Relaxed structures: CdHgZn3Se5

Films of CdHgZn3Se5 with (100) faces were cut to different thicknesses. Each has the bulk's composition, and bare surfaces. Indices refer to the conventional cell of the ordered crystal (Imm2). On the tetragonal axes of the simpler crystal in which Cd and Hg aren't told apart, (100) is of the type {100}. The in-plane lattice was held at the bulk's, and all atoms relaxed.

CdHgZn3Se5 (Imm2), relaxed in PBEsol (Quantum ESPRESSO):
{"group": "Imm2", "cell": {"a": 4.098, "b": 4.099, "c": 29.358}, "sites": [["Cd", "2a", 0, 0, 0.498], ["Hg", "2a", 0, 0, 0.7018], ["Se", "2b", 0, 0.5, 0.0535], ["Se", "2b", 0, 0.5, 0.2584], ["Se", "2b", 0, 0.5, 0.4425], ["Se", "2b", 0, 0.5, 0.6452], ["Se", "2b", 0, 0.5, 0.8503], ["Zn", "2a", 0, 0, 0.0995], ["Zn", "2a", 0, 0, 0.3041], ["Zn", "2a", 0, 0, 0.8966]]}

The (100) surface of CdHgZn3Se5 (Imm2), 4.1 Å film, relaxed in PBEsol (Quantum ESPRESSO):
20
Lattice="4.098 0 0 0 29.357 0 0 0 15.0517" pbc="T T F"
Se 0 18.71 6.212
Se 0 1.438 6.26
Se 0 7.294 6.292
Se 0 12.837 6.33
Se 0 24.731 6.373
Zn 2.049 17.811 7.146
Cd 2.049 0.221 7.218
Zn 2.049 11.891 7.195
Zn 2.049 23.773 7.228
Hg 2.049 6.062 7.291
Zn 0 9.095 7.823
Cd 0 14.899 7.834
Hg 0 20.74 7.761
Zn 0 3.133 7.906
Zn 0 26.569 7.857
Se 2.049 10.052 8.679
Se 2.049 27.515 8.722
Se 2.049 4.032 8.84
Se 2.049 16.117 8.792
Se 2.049 21.972 8.76

The (100) surface of CdHgZn3Se5 (Imm2), 6.2 Å film, relaxed in PBEsol (Quantum ESPRESSO):
30
Lattice="4.098 0 0 0 29.357 0 0 0 17.1035" pbc="T T F"
Se 0 18.904 6.229
Se 0 13.045 6.288
Se 0 1.572 6.375
Se 0 7.634 6.375
Se 0 24.86 6.413
Cd 2.049 0.146 6.919
Zn 2.049 11.968 6.936
Zn 2.049 17.837 6.895
Hg 2.049 6.189 6.956
Zn 2.049 23.741 6.982
Zn 0 2.692 8.552
Se 2.049 4.12 8.552
Zn 0 8.75 8.552
Se 2.049 10.18 8.552
Cd 0 14.405 8.552
Se 2.049 16.095 8.552
Hg 0 20.174 8.552
Se 2.049 21.922 8.552
Zn 0 26.053 8.552
Se 2.049 27.474 8.552
Hg 2.049 6.189 10.147
Zn 2.049 23.741 10.121
Cd 2.049 0.146 10.184
Zn 2.049 11.968 10.167
Zn 2.049 17.837 10.208
Se 0 1.572 10.729
Se 0 7.634 10.729
Se 0 24.86 10.691
Se 0 13.045 10.816
Se 0 18.904 10.874

The (100) surface of CdHgZn3Se5 (Imm2), 8.2 Å film, relaxed in PBEsol (Quantum ESPRESSO):
40
Lattice="4.098 0 0 0 29.357 0 0 0 19.1552" pbc="T T F"
Se 0 1.622 6.09
Se 0 7.741 6.347
Se 0 18.714 6.34
Se 0 24.789 6.285
Se 0 13.013 6.436
Cd 2.049 0.282 6.837
Hg 2.049 6.33 7.041
Zn 2.049 23.773 7.028
Zn 2.049 11.994 7.188
Zn 2.049 17.768 7.198
Zn 0 2.857 8.151
Zn 0 26.198 8.251
Hg 0 20.361 8.354
Se 2.049 27.577 8.379
Se 2.049 4.2 8.473
Zn 0 8.842 8.484
Cd 0 14.476 8.591
Se 2.049 22.029 8.666
Se 2.049 10.21 8.785
Se 2.049 16.112 8.921
Se 0 1.433 10.234
Se 0 24.889 10.371
Se 0 7.351 10.49
Cd 2.049 29.155 10.564
Se 0 18.879 10.682
Zn 2.049 23.52 10.671
Hg 2.049 5.683 10.801
Se 0 12.898 10.776
Zn 2.049 11.52 10.904
Zn 2.049 17.536 11.004
Zn 0 3.089 11.957
Zn 0 26.673 11.968
Zn 0 9.094 12.127
Hg 0 21.008 12.115
Cd 0 14.96 12.319
Se 2.049 27.692 12.719
Se 2.049 4.036 12.815
Se 2.049 22.42 12.808
Se 2.049 10.111 12.87
Se 2.049 16.301 13.066
